Relaxed structures: SnSe

In SnSe, every Sn atom was replaced by Ca, Sc or Pb. Each began in the structure of SnSe, and the atoms and the lattice relaxed within its symmetry.

ScSe (Fm-3m), relaxed in LDA (VASP):
{"group": "Fm-3m", "cell": {"a": 5.349}, "sites": [["Sc", "4a", 0, 0, 0], ["Se", "4b", 0, 0, 0.5]]}

PbSe (Fm-3m), held on the lattice of SnSe, relaxed in PBEsol (Quantum ESPRESSO):
{"group": "Fm-3m", "cell": {"a": 5.943}, "sites": [["Pb", "4a", 0, 0, 0], ["Se", "4b", 0, 0, 0.5]]}
